Tetragonal Lu4ScTl5 from first principles

This crystal was derived from La4ScIn5 (P4/mmm) by replacing La by Lu, then replacing In by Tl.

Method
Structure relaxed by r2SCAN in the program VASP. Also run on that structure: TPSS (VASP). Relaxed separately: PBEsol (VASP) and the machine-learned potential PET-OMat-S.

Computing times, on virtual CPUs of a shared Intel Xeon server
Method | k-points | One run
r2SCAN (VASP) | 10×10×2 | 3.4 min on 12 CPUs
PBEsol (VASP) | 10×10×2 | 2.5 min on 8 CPUs
MS-B86bl (VASP) | 10×10×2 | 6.5 min on 8 CPUs
TPSS (VASP) | 10×10×2 | 47 min on 8 CPUs
PET-OMat-S | n/a | under 1 s on 1 CPU
One run is the wall time to compute the 10-atom cell from scratch, at fixed geometry with those k-points, plus any analysis of its bands, orbitals and charges, which differs between methods.

The density of states is a broadened average over interpolated bands, and can be 20% or more from the value at the Fermi level itself.

Structure
The crystal is tetragonal, P4/mmm (No. 123), with a = 3.455 Å, c = 20.882 Å. Its sites are Sc 1a (0, 0, 0); Tl 1d (1/2, 1/2, 1/2), 2h (1/2, 1/2, 0.0949), 2h (1/2, 1/2, 0.2975); Lu 2g (0, 0, 0.1961), 2g (0, 0, 0.3990).

Stability
At 0 K, PET-OMat-S finds almost no stiffness against one strain.

Properties
Property | Method and value
Formation energy (eV/atom) | r2SCAN gives −0.325, PBEsol gives −0.317, PET-OMat-S gives −0.261
Volume per atom (Å³) | r2SCAN gives 24.93, PBEsol gives 24.20, PET-OMat-S gives 25.53
Density of states at E_F (states/eV per atom) | r2SCAN gives 0.75, PBEsol gives 0.85, TPSS gives 0.86

It has no band gap in r2SCAN, and the states at the Fermi level are mainly Lu d and Sc d.